Relaxed structures: GaAlB2N4

Hydrostatic pressure was applied to GaAlB2N4. The atoms and the lattice relaxed at each pressure.

GaAlB2N4 (R3m), relaxed in optB86b-vdW (VASP):
{"group": "R3m", "cell": {"a": 2.872, "c": 28.419}, "sites": [["Al", "3a", 0, 0, 0.5063], ["B", "3a", 0, 0, 0.2524], ["B", "3a", 0, 0, 0.9918], ["Ga", "3a", 0, 0, 0.7447], ["N", "3a", 0, 0, 0.199], ["N", "3a", 0, 0, 0.4414], ["N", "3a", 0, 0, 0.6764], ["N", "3a", 0, 0, 0.938]]}

GaAlB2N4 (R3m), at 5 GPa, relaxed in r2SCAN (VASP):
{"group": "R3m", "cell": {"a": 2.847, "c": 28.169}, "sites": [["Al", "3a", 0, 0, 0.5063], ["B", "3a", 0, 0, 0.2523], ["B", "3a", 0, 0, 0.9918], ["Ga", "3a", 0, 0, 0.7448], ["N", "3a", 0, 0, 0.1988], ["N", "3a", 0, 0, 0.4416], ["N", "3a", 0, 0, 0.6765], ["N", "3a", 0, 0, 0.938]]}

GaAlB2N4 (R3m), at 5 GPa, relaxed in PBEsol (Quantum ESPRESSO):
{"group": "R3m", "cell": {"a": 2.839, "c": 28.216}, "sites": [["Al", "3a", 0, 0, 0.4938], ["B", "3a", 0, 0, 0.0081], ["B", "3a", 0, 0, 0.7473], ["Ga", "3a", 0, 0, 0.2556], ["N", "3a", 0, 0, 0.062], ["N", "3a", 0, 0, 0.3237], ["N", "3a", 0, 0, 0.5587], ["N", "3a", 0, 0, 0.8007]]}

GaAlB2N4 (R3m), at 5 GPa, relaxed in optB86b-vdW (VASP):
{"group": "R3m", "cell": {"a": 2.85, "c": 28.28}, "sites": [["Al", "3a", 0, 0, 0.4938], ["B", "3a", 0, 0, 0.0081], ["B", "3a", 0, 0, 0.7475], ["Ga", "3a", 0, 0, 0.2555], ["N", "3a", 0, 0, 0.062], ["N", "3a", 0, 0, 0.3236], ["N", "3a", 0, 0, 0.5585], ["N", "3a", 0, 0, 0.8009]]}

GaAlB2N4 (R3m), at 10 GPa, relaxed in r2SCAN (VASP):
{"group": "R3m", "cell": {"a": 2.828, "c": 28.046}, "sites": [["Al", "3a", 0, 0, 0.5062], ["B", "3a", 0, 0, 0.2524], ["B", "3a", 0, 0, 0.9919], ["Ga", "3a", 0, 0, 0.7446], ["N", "3a", 0, 0, 0.1989], ["N", "3a", 0, 0, 0.4416], ["N", "3a", 0, 0, 0.6765], ["N", "3a", 0, 0, 0.938]]}

GaAlB2N4 (R3m), at 10 GPa, relaxed in PBEsol (Quantum ESPRESSO):
{"group": "R3m", "cell": {"a": 2.82, "c": 28.091}, "sites": [["Al", "3a", 0, 0, 0.4939], ["B", "3a", 0, 0, 0.008], ["B", "3a", 0, 0, 0.7472], ["Ga", "3a", 0, 0, 0.2558], ["N", "3a", 0, 0, 0.062], ["N", "3a", 0, 0, 0.3238], ["N", "3a", 0, 0, 0.5586], ["N", "3a", 0, 0, 0.8007]]}

GaAlB2N4 (R3m), at 10 GPa, relaxed in optB86b-vdW (VASP):
{"group": "R3m", "cell": {"a": 2.831, "c": 28.152}, "sites": [["Al", "3a", 0, 0, 0.5061], ["B", "3a", 0, 0, 0.2526], ["B", "3a", 0, 0, 0.9919], ["Ga", "3a", 0, 0, 0.7444], ["N", "3a", 0, 0, 0.1991], ["N", "3a", 0, 0, 0.4415], ["N", "3a", 0, 0, 0.6763], ["N", "3a", 0, 0, 0.938]]}

GaAlB2N4 (R3m), at 20 GPa, relaxed in r2SCAN (VASP):
{"group": "R3m", "cell": {"a": 2.794, "c": 27.826}, "sites": [["Al", "3a", 0, 0, 0.5061], ["B", "3a", 0, 0, 0.2526], ["B", "3a", 0, 0, 0.992], ["Ga", "3a", 0, 0, 0.7444], ["N", "3a", 0, 0, 0.199], ["N", "3a", 0, 0, 0.4417], ["N", "3a", 0, 0, 0.6764], ["N", "3a", 0, 0, 0.938]]}

GaAlB2N4 (R3m), at 20 GPa, relaxed in PBEsol (Quantum ESPRESSO):
{"group": "R3m", "cell": {"a": 2.785, "c": 27.868}, "sites": [["Al", "3a", 0, 0, 0.506], ["B", "3a", 0, 0, 0.2529], ["B", "3a", 0, 0, 0.992], ["Ga", "3a", 0, 0, 0.7439], ["N", "3a", 0, 0, 0.1995], ["N", "3a", 0, 0, 0.4415], ["N", "3a", 0, 0, 0.6761], ["N", "3a", 0, 0, 0.938]]}

GaAlB2N4 (R3m), at 20 GPa, relaxed in optB86b-vdW (VASP):
{"group": "R3m", "cell": {"a": 2.795, "c": 27.922}, "sites": [["Al", "3a", 0, 0, 0.506], ["B", "3a", 0, 0, 0.2528], ["B", "3a", 0, 0, 0.992], ["Ga", "3a", 0, 0, 0.7441], ["N", "3a", 0, 0, 0.1993], ["N", "3a", 0, 0, 0.4416], ["N", "3a", 0, 0, 0.6762], ["N", "3a", 0, 0, 0.938]]}
